Relaxed structures: Ti4VCrN6

One point defect at a time was put into Ti4VCrN6: N vacancy (next to 1 Cr, 3 Ti and 2 V); Ti vacancy (site 2 of 2); Cr-on-Ti antisite (site 2 of 2). The perfect cell has 24 atoms. Its lattice was held, and the atoms relaxed.

A neutral N vacancy (next to 1 Cr, 3 Ti and 2 V) in Ti4VCrN6 (C2/m), 24-atom cell, spin-polarized, relaxed in r2SCAN:
23
Lattice="-1.7345 -2.9793 4.9052 1.7345 -2.9793 -4.9052 7.6732 1.4897 -0.0466" pbc="T T T"
Ti 6.578 -1.497 -4.098
N 2.257 -2.977 -2.862
Cr 8.533 0 -2.496
N 7.167 -1.488 -2.075
Ti 5.703 -2.974 -1.684
Ti 5.703 -0.006 -1.661
N 4.266 -1.491 -1.25
Ti 2.867 -3.019 -0.854
N 1.403 -4.47 -0.45
V 7.605 -4.421 -0.065
V 7.626 -1.536 -0.052
N 6.302 -2.977 0.42
N 6.299 0.002 0.388
Ti 4.87 -1.481 0.806
N 3.394 -2.976 1.202
N 3.39 -0.003 1.197
Ti 1.924 -4.469 1.593
Ti 1.96 -1.492 1.651
N 0.523 -2.983 2.046
Cr -0.851 -1.491 2.443
N 5.436 -1.492 2.83
N 2.54 -1.49 3.652
Ti 1.131 -2.939 4.051

A neutral N vacancy (next to 1 Cr, 3 Ti and 2 V) in Ti4VCrN6 (C2/m), 24-atom cell, spin-polarized, relaxed in PBEsol:
23
Lattice="-1.6883 -2.9533 4.8025 1.6883 -2.9533 -4.8025 7.6104 1.4767 0.0045" pbc="T T T"
Ti 6.508 -1.494 -3.975
N 2.2 -2.953 -2.802
N 7.127 -1.464 -1.964
Ti 5.655 -2.947 -1.622
Ti 5.647 -0.007 -1.604
N 4.226 -4.429 -1.196
N 4.218 -1.478 -1.194
Ti 2.824 -2.985 -0.813
N 1.373 -4.428 -0.42
V 7.547 -4.369 0.011
V 7.555 -1.539 0.035
N 6.234 -2.956 0.418
N 6.276 0.002 0.411
Ti 4.83 -1.463 0.822
N 3.377 -2.95 1.199
N 3.371 -0.004 1.197
Ti 1.928 -4.425 1.604
Ti 1.947 -1.474 1.637
N 0.516 -2.955 2.005
Cr 6.767 -2.954 2.321
Cr -0.818 -1.483 2.394
N 5.436 -1.49 2.833
Ti 1.129 -2.917 3.983

A neutral Ti vacancy (site 2 of 2) in Ti4VCrN6 (C2/m), 24-atom cell, spin-polarized, relaxed in r2SCAN (doubtful):
23
Lattice="-1.7345 -2.9793 4.9052 1.7345 -2.9793 -4.9052 7.6732 1.4897 -0.0466" pbc="T T T"
N 2.248 -2.967 -2.852
Cr 8.472 -2.951 -2.533
N 7.143 -1.489 -2.012
Ti 5.73 -2.975 -1.651
Ti 5.733 -0.016 -1.657
N 4.298 -1.49 -1.243
Ti 2.878 -3.009 -0.783
N 1.437 -4.485 -0.424
N 1.431 -1.471 -0.448
V 7.575 -4.474 -0.061
V 0.078 -2.99 0.012
N 6.302 -2.944 0.365
N 6.306 -0.04 0.368
Ti 4.893 -1.496 0.768
N 3.332 -2.922 1.22
N 3.326 -0.058 1.221
Ti 2.032 -4.466 1.605
Ti 1.881 -1.487 1.593
N 0.537 -2.989 2.07
Cr 6.761 -2.994 2.377
N 5.417 -1.487 2.81
N 2.514 -1.488 3.561
Ti 1.113 -2.942 4.112

A neutral Ti vacancy (site 2 of 2) in Ti4VCrN6 (C2/m), 24-atom cell, spin-polarized, relaxed in PBEsol (doubtful):
23
Lattice="-1.6883 -2.9533 4.8025 1.6883 -2.9533 -4.8025 7.6104 1.4767 0.0045" pbc="T T T"
V 9.184 -1.436 -4.686
N 2.204 -2.94 -2.777
N 7.119 -1.475 -1.945
Ti 5.672 -2.948 -1.612
Ti 5.688 -0.004 -1.594
N 4.248 -1.474 -1.194
Ti 2.84 -2.985 -0.77
N 1.377 -4.451 -0.415
N 1.367 -1.47 -0.428
V 0.073 -3.003 0.035
N 6.218 -2.928 0.4
N 6.257 -0.032 0.389
Ti 4.84 -1.472 0.786
N 3.335 -2.901 1.218
N 3.336 -0.053 1.217
Ti 2.023 -4.423 1.598
Ti 1.881 -1.486 1.585
N 0.527 -2.965 2.016
Cr 6.758 -2.977 2.33
Cr 6.72 0.041 2.314
N 5.431 -1.468 2.829
N 2.532 -1.48 3.535
Ti 1.117 -2.924 4.03

A neutral Cr-on-Ti antisite (site 2 of 2) in Ti4VCrN6 (C2/m), 24-atom cell, spin-polarized, relaxed in r2SCAN (doubtful):
24
Lattice="-1.7345 -2.9793 4.9052 1.7345 -2.9793 -4.9052 7.6732 1.4897 -0.0466" pbc="T T T"
N 5.141 -2.975 -3.695
N 2.27 -2.987 -2.851
Cr 0.884 -1.495 -2.45
N 7.147 -1.491 -2.133
Ti 5.707 -2.969 -1.672
Ti 5.726 -0.015 -1.66
N 4.282 -1.487 -1.253
Ti 2.845 -2.974 -0.819
Ti 2.838 -0.002 -0.82
N 1.423 -4.465 -0.441
N 1.424 -1.486 -0.439
V 7.642 -4.461 -0.042
V 0.073 -2.969 0.024
N 6.226 -2.986 0.4
N 6.223 0.009 0.401
Cr 4.802 -4.471 0.765
Ti 4.854 -1.493 0.763
N 3.403 -2.983 1.207
Ti 1.965 -4.464 1.623
Ti 1.93 -1.496 1.608
N 0.512 -2.978 2.048
Cr -0.867 -1.497 2.461
N 5.412 -1.495 2.81
N 2.547 -1.49 3.652

A neutral Cr-on-Ti antisite (site 2 of 2) in Ti4VCrN6 (C2/m), 24-atom cell, spin-polarized, relaxed in PBEsol (doubtful):
24
Lattice="-1.6883 -2.9533 4.8025 1.6883 -2.9533 -4.8025 7.6104 1.4767 0.0045" pbc="T T T"
Ti 3.671 -1.479 -3.192
N 2.209 -2.951 -2.806
Cr 0.851 -1.5 -2.321
N 7.095 -1.485 -2.063
Ti 5.672 -2.94 -1.598
Ti 5.684 -0.005 -1.589
N 4.236 -1.473 -1.191
Ti 2.811 -2.969 -0.784
N 1.408 -4.428 -0.428
N 1.359 -1.475 -0.384
V 7.59 -4.302 -0.006
V 0.039 -3.026 -0.023
N 6.233 0.043 0.424
N 6.189 -2.985 0.46
Cr 4.687 -4.445 0.769
Ti 4.838 -1.473 0.798
N 3.388 -2.944 1.215
N 3.382 -0.015 1.207
Ti 1.922 -1.476 1.588
N 0.513 -2.968 1.981
Cr 6.76 -0.009 2.386
N 5.418 -1.474 2.815
N 2.558 -1.479 3.589
Ti 1.12 -2.945 4.009
